Relaxed structures: TiPt3

In TiPt3, one Ti atom in 8 was replaced by Zr, Nb or Ta. All runs used one cell of 32 atoms, in which the atoms and the lattice relaxed.

Zr substituting for Ti in TiPt3 (Pm-3m), 1 in 8, relaxed in r2SCAN:
{"group": "Pm-3m", "cell": {"a": 7.869}, "sites": [["Pt", "12i", 0, 0.2532, 0.2532], ["Pt", "12j", 0.2507, 0.2507, 0.5], ["Ti", "1b", 0.5, 0.5, 0.5], ["Ti", "3c", 0, 0.5, 0.5], ["Ti", "3d", 0, 0, 0.5], ["Zr", "1a", 0, 0, 0]]}

Zr substituting for Ti in TiPt3 (Pm-3m), 1 in 8, relaxed in PBEsol:
{"group": "Pm-3m", "cell": {"a": 7.825}, "sites": [["Pt", "12i", 0, 0.2531, 0.2531], ["Pt", "12j", 0.2506, 0.2506, 0.5], ["Ti", "1b", 0.5, 0.5, 0.5], ["Ti", "3c", 0, 0.5, 0.5], ["Ti", "3d", 0, 0, 0.5], ["Zr", "1a", 0, 0, 0]]}

Zr substituting for Ti in TiPt3 (Pm-3m), 1 in 8, relaxed in HSE06:
{"group": "Pm-3m", "cell": {"a": 7.845}, "sites": [["Pt", "12i", 0, 0.2531, 0.2531], ["Pt", "12j", 0.2507, 0.2507, 0.5], ["Ti", "1b", 0.5, 0.5, 0.5], ["Ti", "3c", 0, 0.5, 0.5], ["Ti", "3d", 0, 0, 0.5], ["Zr", "1a", 0, 0, 0]]}

Nb substituting for Ti in TiPt3 (Pm-3m), 1 in 8, relaxed in r2SCAN:
{"group": "Pm-3m", "cell": {"a": 7.856}, "sites": [["Nb", "1a", 0, 0, 0], ["Pt", "12i", 0, 0.2505, 0.2505], ["Pt", "12j", 0.2502, 0.2502, 0.5], ["Ti", "1b", 0.5, 0.5, 0.5], ["Ti", "3c", 0, 0.5, 0.5], ["Ti", "3d", 0, 0, 0.5]]}

Nb substituting for Ti in TiPt3 (Pm-3m), 1 in 8, relaxed in PBEsol:
{"group": "Pm-3m", "cell": {"a": 7.813}, "sites": [["Nb", "1a", 0, 0, 0], ["Pt", "12i", 0, 0.2505, 0.2505], ["Pt", "12j", 0.2502, 0.2502, 0.5], ["Ti", "1b", 0.5, 0.5, 0.5], ["Ti", "3c", 0, 0.5, 0.5], ["Ti", "3d", 0, 0, 0.5]]}

Nb substituting for Ti in TiPt3 (Pm-3m), 1 in 8, relaxed in HSE06:
{"group": "Pm-3m", "cell": {"a": 7.831}, "sites": [["Nb", "1a", 0, 0, 0], ["Pt", "12i", 0, 0.2503, 0.2503], ["Pt", "12j", 0.2501, 0.2501, 0.5], ["Ti", "1b", 0.5, 0.5, 0.5], ["Ti", "3c", 0, 0.5, 0.5], ["Ti", "3d", 0, 0, 0.5]]}

Ta substituting for Ti in TiPt3 (Pm-3m), 1 in 8, relaxed in r2SCAN:
{"group": "Pm-3m", "cell": {"a": 7.855}, "sites": [["Pt", "12i", 0, 0.2501, 0.2501], ["Pt", "12j", 0.2501, 0.2501, 0.5], ["Ta", "1a", 0, 0, 0], ["Ti", "1b", 0.5, 0.5, 0.5], ["Ti", "3c", 0, 0.5, 0.5], ["Ti", "3d", 0, 0, 0.5]]}

Ta substituting for Ti in TiPt3 (Pm-3m), 1 in 8, relaxed in PBEsol:
{"group": "Pm-3m", "cell": {"a": 7.813}, "sites": [["Pt", "12i", 0, 0.2503, 0.2503], ["Pt", "12j", 0.2501, 0.2501, 0.5], ["Ta", "1a", 0, 0, 0], ["Ti", "1b", 0.5, 0.5, 0.5], ["Ti", "3c", 0, 0.5, 0.5], ["Ti", "3d", 0, 0, 0.5]]}

Ta substituting for Ti in TiPt3 (Pm-3m), 1 in 8, relaxed in HSE06:
{"group": "Pm-3m", "cell": {"a": 7.832}, "sites": [["Pt", "12i", 0, 0.2502, 0.2502], ["Pt", "12j", 0.2501, 0.2501, 0.5], ["Ta", "1a", 0, 0, 0], ["Ti", "1b", 0.5, 0.5, 0.5], ["Ti", "3c", 0, 0.5, 0.5], ["Ti", "3d", 0, 0, 0.5]]}
